Relaxed structures: Pb3CdSn2Te6

In Pb3CdSn2Te6, every Cd atom was replaced by Zn or Hg. Each began in the structure of Pb3CdSn2Te6, and the atoms and the lattice relaxed within its symmetry.

Pb3CdSn2Te6 (Amm2), relaxed in MS-PBEl (VASP):
{"group": "Amm2", "cell": {"a": 6.401, "b": 6.407, "c": 19.096}, "sites": [["Cd", "2b", 0.5, 0, 0.331], ["Pb", "2a", 0, 0, 0.1672], ["Pb", "2a", 0, 0, 0.5001], ["Pb", "2b", 0.5, 0, 0.6654], ["Sn", "2a", 0, 0, 0.8345], ["Sn", "2b", 0.5, 0, 0.997], ["Te", "2a", 0, 0, 0.3342], ["Te", "2a", 0, 0, 0.6695], ["Te", "2a", 0, 0, 0.9996], ["Te", "2b", 0.5, 0, 0.1735], ["Te", "2b", 0.5, 0, 0.4921], ["Te", "2b", 0.5, 0, 0.8358]]}

Pb3CdSn2Te6 (Amm2), relaxed in HISS (our DFT code):
{"group": "Amm2", "cell": {"a": 6.4, "b": 6.409, "c": 19.092}, "sites": [["Cd", "2b", 0.5, 0, 0.3311], ["Pb", "2a", 0, 0, 0.1673], ["Pb", "2a", 0, 0, 0.4988], ["Pb", "2b", 0.5, 0, 0.6643], ["Sn", "2a", 0, 0, 0.8335], ["Sn", "2b", 0.5, 0, 0.9933], ["Te", "2a", 0, 0, 0.0003], ["Te", "2a", 0, 0, 0.3352], ["Te", "2a", 0, 0, 0.6704], ["Te", "2b", 0.5, 0, 0.1776], ["Te", "2b", 0.5, 0, 0.4917], ["Te", "2b", 0.5, 0, 0.8365]]}

Pb3CdSn2Te6 (Amm2), relaxed in rev-vdW-DF2 (CP2K):
{"group": "Amm2", "cell": {"a": 6.507, "b": 6.513, "c": 19.421}, "sites": [["Cd", "2b", 0.5, 0, 0.3315], ["Pb", "2a", 0, 0, 0.1675], ["Pb", "2a", 0, 0, 0.4998], ["Pb", "2b", 0.5, 0, 0.6644], ["Sn", "2a", 0, 0, 0.834], ["Sn", "2b", 0.5, 0, 0.9969], ["Te", "2a", 0, 0, 0], ["Te", "2a", 0, 0, 0.3345], ["Te", "2a", 0, 0, 0.6693], ["Te", "2b", 0.5, 0, 0.1755], ["Te", "2b", 0.5, 0, 0.491], ["Te", "2b", 0.5, 0, 0.8357]]}

Pb3ZnSn2Te6 (Amm2), unstable to distortion according to a learned potential, relaxed in PBEsol (our DFT code):
{"group": "Amm2", "cell": {"a": 6.316, "b": 6.332, "c": 18.717}, "sites": [["Pb", "2a", 0, 0, 0.1688], ["Pb", "2a", 0, 0, 0.4994], ["Pb", "2b", 0.5, 0, 0.6635], ["Sn", "2a", 0, 0, 0.8343], ["Sn", "2b", 0.5, 0, 0.995], ["Te", "2a", 0, 0, 0.3345], ["Te", "2a", 0, 0, 0.6694], ["Te", "2a", 0, 0, 0.9996], ["Te", "2b", 0.5, 0, 0.1868], ["Te", "2b", 0.5, 0, 0.4814], ["Te", "2b", 0.5, 0, 0.8347], ["Zn", "2b", 0.5, 0, 0.3326]]}

Pb3ZnSn2Te6 (Amm2), unstable to distortion according to a learned potential, relaxed in HSE06 (our DFT code):
{"group": "Amm2", "cell": {"a": 6.403, "b": 6.428, "c": 18.987}, "sites": [["Pb", "2a", 0, 0, 0.1701], ["Pb", "2a", 0, 0, 0.4974], ["Pb", "2b", 0.5, 0, 0.6678], ["Sn", "2a", 0, 0, 0.834], ["Sn", "2b", 0.5, 0, 0.9904], ["Te", "2a", 0, 0, 0.334], ["Te", "2a", 0, 0, 0.6683], ["Te", "2a", 0, 0, 0.9986], ["Te", "2b", 0.5, 0, 0.1916], ["Te", "2b", 0.5, 0, 0.4792], ["Te", "2b", 0.5, 0, 0.8347], ["Zn", "2b", 0.5, 0, 0.3342]]}

Pb3ZnSn2Te6 (Amm2), unstable to distortion according to a learned potential, relaxed in HISS (our DFT code):
{"group": "Amm2", "cell": {"a": 6.394, "b": 6.42, "c": 18.936}, "sites": [["Pb", "2a", 0, 0, 0.1704], ["Pb", "2a", 0, 0, 0.497], ["Pb", "2b", 0.5, 0, 0.6688], ["Sn", "2a", 0, 0, 0.834], ["Sn", "2b", 0.5, 0, 0.9897], ["Te", "2a", 0, 0, 0.3338], ["Te", "2a", 0, 0, 0.668], ["Te", "2a", 0, 0, 0.9982], ["Te", "2b", 0.5, 0, 0.1927], ["Te", "2b", 0.5, 0, 0.4781], ["Te", "2b", 0.5, 0, 0.8348], ["Zn", "2b", 0.5, 0, 0.3343]]}

Pb3ZnSn2Te6 (Amm2), unstable to distortion according to a learned potential, relaxed in rev-vdW-DF2 (CP2K):
{"group": "Amm2", "cell": {"a": 6.491, "b": 6.507, "c": 19.24}, "sites": [["Pb", "2a", 0, 0, 0.1687], ["Pb", "2a", 0, 0, 0.4979], ["Pb", "2b", 0.5, 0, 0.6644], ["Sn", "2a", 0, 0, 0.8335], ["Sn", "2b", 0.5, 0, 0.9943], ["Te", "2a", 0, 0, 0.334], ["Te", "2a", 0, 0, 0.6681], ["Te", "2a", 0, 0, 0.9995], ["Te", "2b", 0.5, 0, 0.1894], ["Te", "2b", 0.5, 0, 0.4809], ["Te", "2b", 0.5, 0, 0.8351], ["Zn", "2b", 0.5, 0, 0.3341]]}

Pb3HgSn2Te6 (Amm2), unstable to distortion according to a learned potential, relaxed in PBEsol (our DFT code):
{"group": "Amm2", "cell": {"a": 6.314, "b": 6.311, "c": 19.042}, "sites": [["Hg", "2b", 0.5, 0, 0.6696], ["Pb", "2a", 0, 0, 0.4986], ["Pb", "2a", 0, 0, 0.832], ["Pb", "2b", 0.5, 0, 0.3358], ["Sn", "2a", 0, 0, 0.1653], ["Sn", "2b", 0.5, 0, 0.0005], ["Te", "2a", 0, 0, 0.0005], ["Te", "2a", 0, 0, 0.3298], ["Te", "2a", 0, 0, 0.6655], ["Te", "2b", 0.5, 0, 0.1644], ["Te", "2b", 0.5, 0, 0.5034], ["Te", "2b", 0.5, 0, 0.8346]]}

Pb3HgSn2Te6 (Amm2), unstable to distortion according to a learned potential, relaxed in MS-PBEl (VASP):
{"group": "Amm2", "cell": {"a": 6.361, "b": 6.36, "c": 19.297}, "sites": [["Hg", "2b", 0.5, 0, 0.6688], ["Pb", "2a", 0, 0, 0.4989], ["Pb", "2a", 0, 0, 0.8322], ["Pb", "2b", 0.5, 0, 0.3355], ["Sn", "2a", 0, 0, 0.1655], ["Sn", "2b", 0.5, 0, 0.9997], ["Te", "2a", 0, 0, 0.001], ["Te", "2a", 0, 0, 0.3301], ["Te", "2a", 0, 0, 0.666], ["Te", "2b", 0.5, 0, 0.1642], ["Te", "2b", 0.5, 0, 0.5012], ["Te", "2b", 0.5, 0, 0.8368]]}

Pb3HgSn2Te6 (Amm2), unstable to distortion according to a learned potential, relaxed in HSE06 (our DFT code):
{"group": "Amm2", "cell": {"a": 6.393, "b": 6.394, "c": 19.326}, "sites": [["Hg", "2b", 0.5, 0, 0.3214], ["Pb", "2a", 0, 0, 0.1669], ["Pb", "2a", 0, 0, 0.4994], ["Pb", "2b", 0.5, 0, 0.6616], ["Sn", "2a", 0, 0, 0.8335], ["Sn", "2b", 0.5, 0, 0.9947], ["Te", "2a", 0, 0, 0.0035], ["Te", "2a", 0, 0, 0.3377], ["Te", "2a", 0, 0, 0.6746], ["Te", "2b", 0.5, 0, 0.1688], ["Te", "2b", 0.5, 0, 0.499], ["Te", "2b", 0.5, 0, 0.8389]]}

Pb3HgSn2Te6 (Amm2), unstable to distortion according to a learned potential, relaxed in HISS (our DFT code):
{"group": "Amm2", "cell": {"a": 6.375, "b": 6.376, "c": 19.36}, "sites": [["Hg", "2b", 0.5, 0, 0.3191], ["Pb", "2a", 0, 0, 0.1658], ["Pb", "2a", 0, 0, 0.4977], ["Pb", "2b", 0.5, 0, 0.6609], ["Sn", "2a", 0, 0, 0.8321], ["Sn", "2b", 0.5, 0, 0.9937], ["Te", "2a", 0, 0, 0.005], ["Te", "2a", 0, 0, 0.3387], ["Te", "2a", 0, 0, 0.676], ["Te", "2b", 0.5, 0, 0.17], ["Te", "2b", 0.5, 0, 0.5008], ["Te", "2b", 0.5, 0, 0.8402]]}

Pb3HgSn2Te6 (Amm2), unstable to distortion according to a learned potential, relaxed in rev-vdW-DF2 (CP2K):
{"group": "Amm2", "cell": {"a": 6.496, "b": 6.492, "c": 19.537}, "sites": [["Hg", "2b", 0.5, 0, 0.6697], ["Pb", "2a", 0, 0, 0.4994], ["Pb", "2a", 0, 0, 0.8324], ["Pb", "2b", 0.5, 0, 0.336], ["Sn", "2a", 0, 0, 0.1658], ["Sn", "2b", 0.5, 0, 0.0008], ["Te", "2a", 0, 0, 0.33], ["Te", "2a", 0, 0, 0.6654], ["Te", "2a", 0, 0, 0.9999], ["Te", "2b", 0.5, 0, 0.1642], ["Te", "2b", 0.5, 0, 0.5036], ["Te", "2b", 0.5, 0, 0.8327]]}

Pb3ZnSn2Te6 (Amm2), held on the lattice of Pb3CdSn2Te6, relaxed in r2SCAN (our DFT code):
{"group": "Amm2", "cell": {"a": 6.427, "b": 6.434, "c": 19.184}, "sites": [["Pb", "2a", 0, 0, 0.1706], ["Pb", "2a", 0, 0, 0.4972], ["Pb", "2b", 0.5, 0, 0.6681], ["Sn", "2a", 0, 0, 0.834], ["Sn", "2b", 0.5, 0, 0.9887], ["Te", "2a", 0, 0, 0.3341], ["Te", "2a", 0, 0, 0.6683], ["Te", "2a", 0, 0, 0.9982], ["Te", "2b", 0.5, 0, 0.1937], ["Te", "2b", 0.5, 0, 0.4779], ["Te", "2b", 0.5, 0, 0.8345], ["Zn", "2b", 0.5, 0, 0.3345]]}

Pb3ZnSn2Te6 (Amm2), held on the lattice of Pb3CdSn2Te6, relaxed in PBEsol (our DFT code):
{"group": "Amm2", "cell": {"a": 6.336, "b": 6.341, "c": 18.913}, "sites": [["Pb", "2a", 0, 0, 0.1692], ["Pb", "2a", 0, 0, 0.499], ["Pb", "2b", 0.5, 0, 0.6639], ["Sn", "2a", 0, 0, 0.8342], ["Sn", "2b", 0.5, 0, 0.9929], ["Te", "2a", 0, 0, 0.3346], ["Te", "2a", 0, 0, 0.6693], ["Te", "2a", 0, 0, 0.9996], ["Te", "2b", 0.5, 0, 0.1888], ["Te", "2b", 0.5, 0, 0.4809], ["Te", "2b", 0.5, 0, 0.8346], ["Zn", "2b", 0.5, 0, 0.3331]]}

Pb3ZnSn2Te6 (Amm2), held on the lattice of Pb3CdSn2Te6, relaxed in HSE06 (our DFT code):
{"group": "Amm2", "cell": {"a": 6.413, "b": 6.422, "c": 19.134}, "sites": [["Pb", "2a", 0, 0, 0.1707], ["Pb", "2a", 0, 0, 0.4971], ["Pb", "2b", 0.5, 0, 0.6687], ["Sn", "2a", 0, 0, 0.8341], ["Sn", "2b", 0.5, 0, 0.9889], ["Te", "2a", 0, 0, 0.3339], ["Te", "2a", 0, 0, 0.668], ["Te", "2a", 0, 0, 0.9981], ["Te", "2b", 0.5, 0, 0.1931], ["Te", "2b", 0.5, 0, 0.4783], ["Te", "2b", 0.5, 0, 0.8344], ["Zn", "2b", 0.5, 0, 0.3345]]}

Pb3ZnSn2Te6 (Amm2), held on the lattice of Pb3CdSn2Te6, relaxed in HISS (our DFT code):
{"group": "Amm2", "cell": {"a": 6.4, "b": 6.409, "c": 19.092}, "sites": [["Pb", "2a", 0, 0, 0.1713], ["Pb", "2a", 0, 0, 0.4968], ["Pb", "2b", 0.5, 0, 0.6699], ["Sn", "2a", 0, 0, 0.8342], ["Sn", "2b", 0.5, 0, 0.9883], ["Te", "2a", 0, 0, 0.3337], ["Te", "2a", 0, 0, 0.6675], ["Te", "2a", 0, 0, 0.9976], ["Te", "2b", 0.5, 0, 0.1941], ["Te", "2b", 0.5, 0, 0.4772], ["Te", "2b", 0.5, 0, 0.8346], ["Zn", "2b", 0.5, 0, 0.3347]]}

Pb3ZnSn2Te6 (Amm2), held on the lattice of Pb3CdSn2Te6, relaxed in rev-vdW-DF2 (CP2K):
{"group": "Amm2", "cell": {"a": 6.507, "b": 6.513, "c": 19.421}, "sites": [["Pb", "2a", 0, 0, 0.1693], ["Pb", "2a", 0, 0, 0.4978], ["Pb", "2b", 0.5, 0, 0.6644], ["Sn", "2a", 0, 0, 0.8337], ["Sn", "2b", 0.5, 0, 0.9925], ["Te", "2a", 0, 0, 0.3343], ["Te", "2a", 0, 0, 0.6683], ["Te", "2a", 0, 0, 0.9997], ["Te", "2b", 0.5, 0, 0.1908], ["Te", "2b", 0.5, 0, 0.4803], ["Te", "2b", 0.5, 0, 0.8349], ["Zn", "2b", 0.5, 0, 0.334]]}
